Relaxed structures: Sn2GeSiO8

Biaxial strain was applied to Sn2GeSiO8 in the (001) plane. Positive strain is tensile. Indices refer to the conventional cell of the ordered crystal (P2/m). The atoms and the rest of the lattice relaxed, so that the only stress is the imposed one.

Sn2GeSiO8 (P2/m), relaxed in r2SCAN+D3(BJ) (our DFT code):
{"group": "P2/m", "cell": {"a": 4.519, "b": 2.99, "c": 9.051, "beta": 91.31}, "sites": [["Ge", "1c", 0, 0, 0.5], ["O", "2m", 0.2759, 0, 0.1377], ["O", "2m", 0.2954, 0, 0.6486], ["O", "2n", 0.1782, 0.5, 0.913], ["O", "2n", 0.1835, 0.5, 0.4063], ["Si", "1a", 0, 0, 0], ["Sn", "2n", 0.4969, 0.5, 0.2433]]}

Sn2GeSiO8 (P2/m), -1% biaxial strain in the (001) plane, relaxed in PBEsol (VASP):
{"group": "P2/m", "cell": {"a": 4.499, "b": 2.979, "c": 9.215, "beta": 91.12}, "sites": [["Ge", "1c", 0, 0, 0.5], ["O", "2m", 0.2709, 0, 0.1401], ["O", "2m", 0.2887, 0, 0.6519], ["O", "2n", 0.1828, 0.5, 0.9163], ["O", "2n", 0.1899, 0.5, 0.4095], ["Si", "1a", 0, 0, 0], ["Sn", "2n", 0.4972, 0.5, 0.243]]}

Sn2GeSiO8 (P2/m), -1% biaxial strain in the (001) plane, relaxed in r2SCAN+D3(BJ) (our DFT code):
{"group": "P2/m", "cell": {"a": 4.473, "b": 2.961, "c": 9.157, "beta": 91.16}, "sites": [["Ge", "1c", 0, 0, 0.5], ["O", "2m", 0.2712, 0, 0.1397], ["O", "2m", 0.2892, 0, 0.6511], ["O", "2n", 0.1831, 0.5, 0.9155], ["O", "2n", 0.1895, 0.5, 0.409], ["Si", "1a", 0, 0, 0], ["Sn", "2n", 0.497, 0.5, 0.2432]]}

Sn2GeSiO8 (P2/m), -2% biaxial strain in the (001) plane, relaxed in PBEsol (VASP):
{"group": "P2/m", "cell": {"a": 4.454, "b": 2.949, "c": 9.32, "beta": 90.97}, "sites": [["Ge", "1c", 0, 0, 0.5], ["O", "2m", 0.2659, 0, 0.142], ["O", "2m", 0.2824, 0, 0.6542], ["O", "2n", 0.1878, 0.5, 0.9187], ["O", "2n", 0.196, 0.5, 0.412], ["Si", "1a", 0, 0, 0], ["Sn", "2n", 0.4973, 0.5, 0.2429]]}

Sn2GeSiO8 (P2/m), -2% biaxial strain in the (001) plane, relaxed in r2SCAN+D3(BJ) (our DFT code):
{"group": "P2/m", "cell": {"a": 4.428, "b": 2.931, "c": 9.26, "beta": 91.0}, "sites": [["Ge", "1c", 0, 0, 0.5], ["O", "2m", 0.2661, 0, 0.1418], ["O", "2m", 0.2826, 0, 0.6535], ["O", "2n", 0.1883, 0.5, 0.9181], ["O", "2n", 0.1959, 0.5, 0.4116], ["Si", "1a", 0, 0, 0], ["Sn", "2n", 0.4971, 0.5, 0.2431]]}

Sn2GeSiO8 (P2/m), -3% biaxial strain in the (001) plane, relaxed in PBEsol (VASP):
{"group": "P2/m", "cell": {"a": 4.408, "b": 2.919, "c": 9.424, "beta": 90.81}, "sites": [["Ge", "1c", 0, 0, 0.5], ["O", "2m", 0.2605, 0, 0.144], ["O", "2m", 0.275, 0, 0.6567], ["O", "2n", 0.1932, 0.5, 0.9213], ["O", "2n", 0.2029, 0.5, 0.4147], ["Si", "1a", 0, 0, 0], ["Sn", "2n", 0.4974, 0.5, 0.2429]]}

Sn2GeSiO8 (P2/m), -3% biaxial strain in the (001) plane, relaxed in r2SCAN+D3(BJ) (our DFT code):
{"group": "P2/m", "cell": {"a": 4.383, "b": 2.901, "c": 9.361, "beta": 90.84}, "sites": [["Ge", "1c", 0, 0, 0.5], ["O", "2m", 0.2608, 0, 0.1438], ["O", "2m", 0.2756, 0, 0.656], ["O", "2n", 0.1936, 0.5, 0.9207], ["O", "2n", 0.2025, 0.5, 0.4142], ["Si", "1a", 0, 0, 0], ["Sn", "2n", 0.4972, 0.5, 0.2431]]}

Sn2GeSiO8 (P2/m), -3% biaxial strain in the (001) plane, other dimensions held, relaxed in PBEsol (VASP):
{"group": "P2/m", "cell": {"a": 4.408, "b": 2.919, "c": 9.105, "beta": 91.22}, "sites": [["Ge", "1c", 0, 0, 0.5], ["O", "2m", 0.2593, 0, 0.145], ["O", "2m", 0.2736, 0, 0.6567], ["O", "2n", 0.1925, 0.5, 0.9203], ["O", "2n", 0.2028, 0.5, 0.4142], ["Si", "1a", 0, 0, 0], ["Sn", "2n", 0.4973, 0.5, 0.2432]]}

Sn2GeSiO8 (P2/m), -3% biaxial strain in the (001) plane, other dimensions held, relaxed in r2SCAN+D3(BJ) (our DFT code):
{"group": "P2/m", "cell": {"a": 4.383, "b": 2.901, "c": 9.052, "beta": 91.27}, "sites": [["Ge", "1c", 0, 0, 0.5], ["O", "2m", 0.2592, 0, 0.1447], ["O", "2m", 0.2745, 0, 0.656], ["O", "2n", 0.1931, 0.5, 0.9199], ["O", "2n", 0.2022, 0.5, 0.4136], ["Si", "1a", 0, 0, 0], ["Sn", "2n", 0.497, 0.5, 0.2433]]}
